Cubic Mn6Os7Ga16 from first principles

The starting structure is that of Sc6Os7Ga16 (Fm-3m), with Sc replaced by Mn.

VASP relaxed the atoms and the lattice in PBE, with PBE PAW potentials (Mn_pv, Ga_d, Os), a 520 eV cutoff, Gaussian smearing of 0.1 eV and 4×4×4 k-points along the computed cell's own vectors. The spins are collinear and spin–orbit coupling is left out, so no moment has an orbital part. An atom's moment is the part within a sphere round it, so the atoms' moments needn't add up to the cell's. In a test, such moments on V to Ni lay typically 0.2 to 0.4 μB from measured ordered moments. In a test, a search of spin orders like the one below ended with antiparallel spins for three in four known antiferromagnets, and with parallel ones for seven in eight ferromagnets.

Computing times, on virtual CPUs of a shared Intel Xeon server
Method | k-points | Work | Runs | Total CPU time
PBE (VASP) | 4×4×4 | 1 cell of 29 atoms, relaxed | 4 | 4.2 h
A total includes any relaxation, mostly from another method's geometry, and further runs for band edges, spin states, other properties or references, whose cells and meshes can differ.

The PBE formation energy is against the pure elements, each relaxed by the same method, and has no fitted corrections. In a test on known compounds, such values lay typically 0.05 eV per atom from measured enthalpies, and over 0.18 in one case of ten. It doesn't show whether the crystal is stable against other compounds.

The crystal is cubic, Fm-3m (No. 225), with a = 12.083 Å. These and the sites are of the conventional cell, and the computed one has 29 atoms.

Element | Site | Position | Spin moment in PBE (μB)
Mn | 24e | 0, 0, 0.2431 | 3.06
Ga | 32f | 0.1293, 0.1293, 0.1293 | −0.06
Ga | 32f | 0.1286, 0.1286, 0.3714 | −0.04
Os | 4a | 0, 0, 0 | 0.28
Os | 24d | 0, 1/4, 1/4 | −0.06

Net spin moment of the 29-atom cell: PBE gives 17.94 μB
Formation energy: PBE gives −0.019 eV/atom
Volume: PBE gives 15.21 Å³ per atom

In PBE the state given has parallel spins, and no gap or one of under 0.1 eV. Its spins started with sizes of 4 μB on Mn. The crystal was first relaxed from a start with parallel spins, and two other patterns of signs were then tried at that geometry. The first state is the one given. The nearest other had antiparallel spins that don't cancel, with a net moment of 11.25 μB for this cell, and lay 45 meV per atom of Mn above it. An order that wasn't tried may lie lower. The relaxation kept the symmetry of the atoms and their starting spins. Any distortions of under 0.02 Å were then averaged out.